Computed properties of BaCaMg2 (P4/mmm)

This crystal was derived from BaMg (Pmma) by replacing 50% of the Ba by Sr in an ordered pattern, then replacing Sr by Ca.

PBEsol: plane-wave DFT (our DFT code), gave the structure
HSE06: hybrid DFT (our DFT code), relaxed for itself
MACE-MPA-0: machine-learned potential, relaxed for itself
MS0: meta-GGA DFT (VASP), relaxed for itself

Computing times, on virtual CPUs of a shared AMD EPYC server
Method | k-points | One run
PBEsol (our DFT code) | 6×6×9 | 39 s on 1 CPU
MS0 (VASP) | 6×6×9 | not given
r2SCAN (VASP) | 6×6×9 | not given
HSE06 (our DFT code) | 5×5×7 | 31 s on 2 CPUs
MACE-MPA-0 | n/a | under 1 s on 1 CPU
One run is the wall time to compute the 4-atom cell from scratch, at fixed geometry with those k-points, plus any analysis of its bands, orbitals and charges, which differs between methods.

PBEsol: This metal's shear constants change too much with the k-mesh or smearing to give. The Fermi velocity is from interpolated bands, which at times puts it 10 to 20% too low. HSE06 tends to make a metal's bands too wide and its moments too large, so a GGA is often nearer to measurement. MS0 is the first meta-GGA “made simple”. The density of states is a broadened average over interpolated bands, and can be 20% or more from the value at the Fermi level itself.

The crystal is tetragonal (P4/mmm). Its primitive cell in POSCAR format:
BaCaMg2
1.0
2.9453 -4.1653 2.9453
2.9453 4.1653 2.9453
-2.8078 0 2.8078
Mg Ca Ba
2 1 1
Direct
0.5 0 0
0 0.5 0
0.5 0.5 0.5
0 0 0.5

Property | Method and value
Formation energy (eV/atom) | PBEsol gives −0.045, HSE06 gives −0.026, MACE-MPA-0 gives −0.028, MS0 gives −0.014
Volume per atom (Å³) | PBEsol gives 34.45, HSE06 gives 36.53, MACE-MPA-0 gives 36.33, MS0 gives 36.24
Bulk modulus (GPa) | PBEsol gives 21, HSE06 gives 19, MACE-MPA-0 gives 20
Density of states at E_F (states/eV per atom) | PBEsol gives 0.91, HSE06 gives 0.74, MS0 gives 0.87
Highest phonon at Γ (cm⁻¹) | PBEsol gives 182, HSE06 gives 177, MACE-MPA-0 gives 172
Mean Fermi velocity (10⁵ m/s) | PBEsol gives 3.8, HSE06 gives 4.2, MS0 gives 4.2

It has no band gap in PBEsol. It has none in HSE06 either.

At 0 K, PBEsol finds no imaginary vibration at the zone centre.